Relaxed structures: HoSCl

Hydrostatic pressure was applied to HoSCl. The atoms and the lattice relaxed at each pressure.

HoSCl (Pmmn), at 2 GPa, spin-polarized, relaxed in rev-vdW-DF2 (VASP):
{"group": "Pmmn", "origin": 2, "cell": {"a": 3.98, "b": 5.267, "c": 7.032}, "sites": [["Cl", "2b", 0.25, 0.75, 0.4127], ["Ho", "2a", 0.25, 0.25, 0.8333], ["S", "2b", 0.25, 0.75, 0.9036]]}

HoSCl (Pmmn), at 8 GPa, spin-polarized, relaxed in rev-vdW-DF2 (VASP):
{"group": "Pmmn", "origin": 2, "cell": {"a": 3.9, "b": 5.073, "c": 6.676}, "sites": [["Cl", "2b", 0.25, 0.75, 0.4446], ["Ho", "2a", 0.25, 0.25, 0.8139], ["S", "2b", 0.25, 0.75, 0.9132]]}
